Crystal record: Au2Mo2O7 (P-1)

Au2Mo2O7 was built from Ag2Mo2O7 (P-1) by replacing Ag by Au.

Structure relaxed by PBEsol in our DFT code. Relaxed separately: the hybrid HSE06 (our DFT code) and the machine-learned potential SevenNet-0.

Computing times, on virtual CPUs of a shared AMD EPYC server
Method | k-points | One run
PBEsol (our DFT code) | 4×3×3 | 56 s on 1 CPU
rMGGAC (VASP) | 4×3×3 | not given
PBE0-1/3 (our DFT code) | 3×2×2 | 88 s on 2 CPUs
HSE06 (our DFT code) | 3×2×2 | 70 s on 2 CPUs
SevenNet-0 | n/a | under 1 s on 1 CPU
One run is the wall time to compute the 22-atom cell from scratch, at fixed geometry with those k-points, plus any analysis of its bands, orbitals and charges, which differs between methods. Semilocal runs correct the energies, forces and stresses of PBE0-1/3 (our DFT code) and HSE06 (our DFT code) for a coarse k-mesh, and a single run's time leaves them out.

The cell's proportions changed by 29% as it relaxed. Relaxed with PBEsol (GPAW) in place of PBEsol (our DFT code), this cell has proportions that differ by 4%, so its geometry is uncertain. The HSE06 k-mesh is coarse, which can put its gap about 0.05 eV off.

data_Au2Mo2O7
_symmetry_space_group_name_H-M 'P-1'
_symmetry_Int_Tables_number 2
_cell_length_a 6.365
_cell_length_b 7.109
_cell_length_c 8.468
_cell_angle_alpha 113.78
_cell_angle_beta 106.27
_cell_angle_gamma 91.19
loop_
_atom_site_label
_atom_site_fract_x
_atom_site_fract_y
_atom_site_fract_z
O1 0.0922 0.9195 0.3766
O2 0.8741 0.2534 0.3571
O3 0.2161 0.7494 0.0605
O4 0.2541 0.5415 0.2725
O5 0.3677 0.2566 0.6968
O6 0.2695 0.1184 0.9264
O7 0.5171 0.0734 0.3747
Mo1 0.1994 0.0137 0.6985
Mo2 0.32 0.7887 0.2789
Au1 0.3695 0.3088 0.3294
Au2 0.2378 0.4992 0.6677

At 0 K, PBEsol finds no imaginary vibration at the zone centre, though the hybrid PBE0-1/3 in our DFT code finds almost no stiffness against one strain.

Band gap (eV): PBEsol gives 0.68, HSE06 gives 1.85
Formation energy (eV/atom): PBEsol gives −1.330, HSE06 gives −1.267
Volume per atom (Å³): PBEsol gives 15.12, HSE06 gives 16.52, SevenNet-0 gives 16.09
Bulk modulus (GPa): PBEsol gives 32, SevenNet-0 gives 29

In PBEsol the gap is indirect. PBE0-1/3 typically makes a semiconductor's gap 1.1 eV too wide. The hybrid PBE0-1/3 in our DFT code disagrees on the band gap, giving 3.28 eV. r2SCAN in our DFT code has no result, as it relaxes the crystal to another structure.